Relaxed structures: AuGa2

In AuGa2, every Au atom was replaced by Pt or Hg. Each began in the structure of AuGa2, and the atoms and the lattice relaxed within its symmetry.

AuGa2 (Fm-3m), relaxed in revPBE (SIESTA):
{"group": "Fm-3m", "cell": {"a": 6.282}, "sites": [["Au", "4a", 0, 0, 0], ["Ga", "8c", 0.25, 0.25, 0.25]]}

PtGa2 (Fm-3m), relaxed in PBEsol (VASP):
{"group": "Fm-3m", "cell": {"a": 5.922}, "sites": [["Ga", "8c", 0.25, 0.25, 0.25], ["Pt", "4a", 0, 0, 0]]}

PtGa2 (Fm-3m), relaxed in revPBE (SIESTA):
{"group": "Fm-3m", "cell": {"a": 6.065}, "sites": [["Ga", "8c", 0.25, 0.25, 0.25], ["Pt", "4a", 0, 0, 0]]}

HgGa2 (Fm-3m), unstable to distortion according to a learned potential, relaxed in PBEsol (VASP):
{"group": "Fm-3m", "cell": {"a": 6.393}, "sites": [["Ga", "8c", 0.25, 0.25, 0.25], ["Hg", "4a", 0, 0, 0]]}

HgGa2 (Fm-3m), unstable to distortion according to a learned potential, relaxed in PBE (Quantum ESPRESSO):
{"group": "Fm-3m", "cell": {"a": 6.552}, "sites": [["Ga", "8c", 0.25, 0.25, 0.25], ["Hg", "4a", 0, 0, 0]]}

HgGa2 (Fm-3m), unstable to distortion according to a learned potential, relaxed in r2SCAN (GPAW):
{"group": "Fm-3m", "cell": {"a": 6.409}, "sites": [["Ga", "8c", 0.25, 0.25, 0.25], ["Hg", "4a", 0, 0, 0]]}

HgGa2 (Fm-3m), unstable to distortion according to a learned potential, relaxed in revPBE (SIESTA):
{"group": "Fm-3m", "cell": {"a": 6.586}, "sites": [["Ga", "8c", 0.25, 0.25, 0.25], ["Hg", "4a", 0, 0, 0]]}

PtGa2 (Fm-3m), held on the lattice of AuGa2, relaxed in PBEsol (VASP):
{"group": "Fm-3m", "cell": {"a": 6.083}, "sites": [["Ga", "8c", 0.25, 0.25, 0.25], ["Pt", "4a", 0, 0, 0]]}

PtGa2 (Fm-3m), held on the lattice of AuGa2, relaxed in PBE (Quantum ESPRESSO):
{"group": "Fm-3m", "cell": {"a": 6.196}, "sites": [["Ga", "8c", 0.25, 0.25, 0.25], ["Pt", "4a", 0, 0, 0]]}

PtGa2 (Fm-3m), held on the lattice of AuGa2, relaxed in r2SCAN (GPAW):
{"group": "Fm-3m", "cell": {"a": 6.106}, "sites": [["Ga", "8c", 0.25, 0.25, 0.25], ["Pt", "4a", 0, 0, 0]]}

PtGa2 (Fm-3m), held on the lattice of AuGa2, relaxed in revPBE (SIESTA):
{"group": "Fm-3m", "cell": {"a": 6.28}, "sites": [["Ga", "8c", 0.25, 0.25, 0.25], ["Pt", "4a", 0, 0, 0]]}
